Relaxed structures: PdCuZnAl

In PdCuZnAl, every Pd atom was replaced by Ni, Ag or Au. Each began in the structure of PdCuZnAl, and the atoms and the lattice relaxed within its symmetry.

PdCuZnAl (P4mm), relaxed in PBEsol (our DFT code):
{"group": "P4mm", "cell": {"a": 2.997, "c": 5.903}, "sites": [["Al", "1b", 0.5, 0.5, 0.2437], ["Cu", "1a", 0, 0, 0.4883], ["Pd", "1a", 0, 0, 0.9973], ["Zn", "1b", 0.5, 0.5, 0.7238]]}

PdCuZnAl (P4mm), relaxed in MS-PBEl (VASP):
{"group": "P4mm", "cell": {"a": 3.012, "c": 5.928}, "sites": [["Al", "1b", 0.5, 0.5, 0.2429], ["Cu", "1a", 0, 0, 0.4877], ["Pd", "1a", 0, 0, 0.9991], ["Zn", "1b", 0.5, 0.5, 0.7232]]}

PdCuZnAl (P4mm), relaxed in SCAN (VASP):
{"group": "P4mm", "cell": {"a": 2.988, "c": 5.901}, "sites": [["Al", "1b", 0.5, 0.5, 0.2436], ["Cu", "1a", 0, 0, 0.4853], ["Pd", "1a", 0, 0, 0.0016], ["Zn", "1b", 0.5, 0.5, 0.7226]]}

NiCuZnAl (P4mm), relaxed in MS-PBEl (VASP):
{"group": "P4mm", "cell": {"a": 2.907, "c": 5.801}, "sites": [["Al", "1b", 0.5, 0.5, 0.2243], ["Cu", "1a", 0, 0, 0.484], ["Ni", "1a", 0, 0, 0.9964], ["Zn", "1b", 0.5, 0.5, 0.7482]]}

NiCuZnAl (P4mm), relaxed in SCAN (VASP):
{"group": "P4mm", "cell": {"a": 2.883, "c": 5.75}, "sites": [["Al", "1b", 0.5, 0.5, 0.2244], ["Cu", "1a", 0, 0, 0.4849], ["Ni", "1a", 0, 0, 0.9975], ["Zn", "1b", 0.5, 0.5, 0.7462]]}

AgCuZnAl (P4mm), relaxed in PBEsol (our DFT code):
{"group": "P4mm", "cell": {"a": 2.991, "c": 6.26}, "sites": [["Ag", "1a", 0, 0, 0.9863], ["Al", "1b", 0.5, 0.5, 0.2637], ["Cu", "1a", 0, 0, 0.49], ["Zn", "1b", 0.5, 0.5, 0.713]]}

AgCuZnAl (P4mm), relaxed in MS-PBEl (VASP):
{"group": "P4mm", "cell": {"a": 3.011, "c": 6.265}, "sites": [["Ag", "1a", 0, 0, 0.9886], ["Al", "1b", 0.5, 0.5, 0.2626], ["Cu", "1a", 0, 0, 0.4887], ["Zn", "1b", 0.5, 0.5, 0.7131]]}

AgCuZnAl (P4mm), relaxed in SCAN (VASP):
{"group": "P4mm", "cell": {"a": 2.993, "c": 6.212}, "sites": [["Ag", "1a", 0, 0, 0.99], ["Al", "1b", 0.5, 0.5, 0.2638], ["Cu", "1a", 0, 0, 0.4878], ["Zn", "1b", 0.5, 0.5, 0.7113]]}

AuCuZnAl (P4mm), unstable to distortion according to a learned potential, relaxed in PBEsol (our DFT code):
{"group": "P4mm", "cell": {"a": 3.16, "c": 5.662}, "sites": [["Al", "1b", 0.5, 0.5, 0.2513], ["Au", "1a", 0, 0, 0.9946], ["Cu", "1a", 0, 0, 0.4904], ["Zn", "1b", 0.5, 0.5, 0.7167]]}

AuCuZnAl (P4mm), unstable to distortion according to a learned potential, relaxed in MS-PBEl (VASP):
{"group": "P4mm", "cell": {"a": 3.168, "c": 5.675}, "sites": [["Al", "1b", 0.5, 0.5, 0.2497], ["Au", "1a", 0, 0, 0.9954], ["Cu", "1a", 0, 0, 0.4884], ["Zn", "1b", 0.5, 0.5, 0.7195]]}

AuCuZnAl (P4mm), unstable to distortion according to a learned potential, relaxed in SCAN (VASP):
{"group": "P4mm", "cell": {"a": 3.147, "c": 5.62}, "sites": [["Al", "1b", 0.5, 0.5, 0.2481], ["Au", "1a", 0, 0, 0.9972], ["Cu", "1a", 0, 0, 0.4906], ["Zn", "1b", 0.5, 0.5, 0.7171]]}

NiCuZnAl (P4mm), held on the lattice of PdCuZnAl, relaxed in r2SCAN (our DFT code):
{"group": "P4mm", "cell": {"a": 3.002, "c": 5.942}, "sites": [["Al", "1b", 0.5, 0.5, 0.221], ["Cu", "1a", 0, 0, 0.4858], ["Ni", "1a", 0, 0, 0.9988], ["Zn", "1b", 0.5, 0.5, 0.7474]]}

NiCuZnAl (P4mm), held on the lattice of PdCuZnAl, relaxed in PBEsol (our DFT code):
{"group": "P4mm", "cell": {"a": 2.997, "c": 5.902}, "sites": [["Al", "1b", 0.5, 0.5, 0.2214], ["Cu", "1a", 0, 0, 0.487], ["Ni", "1a", 0, 0, 0.9978], ["Zn", "1b", 0.5, 0.5, 0.7468]]}

NiCuZnAl (P4mm), held on the lattice of PdCuZnAl, relaxed in MS-PBEl (VASP):
{"group": "P4mm", "cell": {"a": 3.011, "c": 5.928}, "sites": [["Al", "1b", 0.5, 0.5, 0.221], ["Cu", "1a", 0, 0, 0.4852], ["Ni", "1a", 0, 0, 0.9989], ["Zn", "1b", 0.5, 0.5, 0.7479]]}
